Monoclinic Cd8Zn2S2Te5Se3 from first principles

Cd8Zn2S2Te5Se3 was built from Cd4ZnSTe4 (Imm2; itself made from CdTe by substitution) by replacing 37.5% of the Te by Se in an ordered pattern.

Method
VASP relaxed the cell in r2SCAN, with PBE PAW potentials (S, Zn, Se, Cd, Te), a 450 eV cutoff, Gaussian smearing of 0.02 eV. That geometry also served for the hybrid HSE06 (VASP).

Computing times, on virtual CPUs of a shared Intel Xeon server
Method | k-points | One run
r2SCAN (VASP) | 4×4×4 | 8.7 min on 16 CPUs
HSE06 (VASP) | 2×2×2 | 9 min on 16 CPUs
One run is the wall time to compute the 20-atom cell from scratch, at fixed geometry with those k-points, plus any analysis of its bands, orbitals and charges, which differs between methods.

Spin-orbit coupling is left out of the properties listed below, though the crystal holds Te. The formation energy's elemental references include the S8 molecule.

Structure
The crystal is monoclinic, C2 (No. 5), with a = 6.203 Å, b = 31.038 Å, c = 6.201 Å, β = 90.1°. Its sites are S 2a (0, 0.0971, 0), 2b (0, 0.5979, 1/2); Zn 4c (0.235, 0.4566, 0.238); Cd 4c (0.248, 0.2464, 0.267), 4c (0.233, 0.8519, 0.261), 4c (0.260, 0.0535, 0.242), 4c (0.237, 0.1414, 0.741); Te 2a (0, 0.9092, 0), 2b (0, 0.4081, 1/2), 2b (0, 0.0008, 1/2), 2a (0, 0.6938, 0), 2a (0, 0.3003, 0); Se 2a (0, 0.5010, 0), 2b (0, 0.1941, 1/2), 2b (0, 0.7983, 1/2).

Properties
Property | r2SCAN | HSE06
Band gap (eV) | 1.04 | 1.47
Formation energy (eV/atom) | −0.651 | n/a
Volume per atom (Å³) | 29.85 | n/a
Harmonic-mean electron mass (m_e) | 0.101 | n/a

In r2SCAN the gap is direct in this ordered cell; the valence edge is mainly Te p and Se p; the conduction edge is mainly Cd s and Te s. Local-orbital LDA in the program SIESTA disagrees on the band gap, giving 0.47 eV. PBEsol in the program VASP disagrees on the band gap, giving 0.54 eV.

Stability
At 0 K, the machine-learned potential PET-MAD-S 1.6 finds no imaginary vibration in a supercell of 80 atoms. Its r2SCAN energy of mixing from Cd4ZnSTe4 and Cd4ZnSSe4 in the Imm2 structure is +5 meV/atom.